Crystal record: Cu4Sn3Pb5 (P-43m)

This crystal was modelled from CuSn2 (R-3m) by replacing 62.5% of the Sn by Pb in an ordered pattern.

The DFT code relaxed the cell in r2SCAN, with the DFT code's soft PAW datasets, plane waves to 500 eV, Gaussian smearing of 0.1 eV. A copy was also relaxed with PBEsol and the machine-learned potential PET-OMat-S.

Computing times, on virtual CPUs of a shared AMD EPYC server
Method | k-points | One run
r2SCAN | 5×5×5 | 59 s on 1 CPU
PBEsol | 5×5×5 | 43 s on 1 CPU
r2SCAN+SOC | 5×5×5 | 1.6 min on 2 CPUs
HISS | 5×5×5 | 2.9 min on 8 CPUs
HSE06 | 5×5×5 | 2.3 min on 8 CPUs
PET-OMat-S | n/a | under 1 s on 1 CPU
One run is the wall time to compute the 12-atom cell from scratch, at fixed geometry with those k-points, plus any analysis of its bands, orbitals and charges, which differs between methods.

r2SCAN: This metal's shear constants change too much with the k-mesh or smearing to give. The density of states is a broadened average over interpolated bands, and can be 20% or more from the value at the Fermi level itself.

{"space_group": "P-43m (No. 215)", "abc_angstrom": [6.611, 6.611, 6.611], "angles": [90, 90, 90], "sites": [["Cu", "4e", 0.2563, 0.2563, 0.2563], ["Pb", "1b", 0.5, 0.5, 0.5], ["Pb", "3d", 0, 0, 0.5], ["Pb", "1a", 0, 0, 0], ["Sn", "3c", 0, 0.5, 0.5]]}

At 0 K, PBEsol finds no imaginary vibration at the zone centre. In r2SCAN it is unstable against its elements.

Property | r2SCAN | PBEsol | PET-OMat-S
Formation energy (eV/atom) | 0.153 | 0.127 | 0.108
Volume per atom (Å³) | 24.08 | 23.53 | 24.61
Bulk modulus (GPa) | 60 | 63 | 52
Density of states within 0.4 eV of E_F (states/eV per atom) | 0.56 | 0.57 | n/a
Shear modulus (GPa) | n/a | 14 | 17
Debye temperature from elasticity (K) | n/a | 140 | 154

It has no band gap in r2SCAN. It has none in HISS or HSE06 either. With 7×7×7 k-points in place of 5×5×5, r2SCAN gives a density of states within 0.4 eV of E_F of 0.45 states/eV per atom.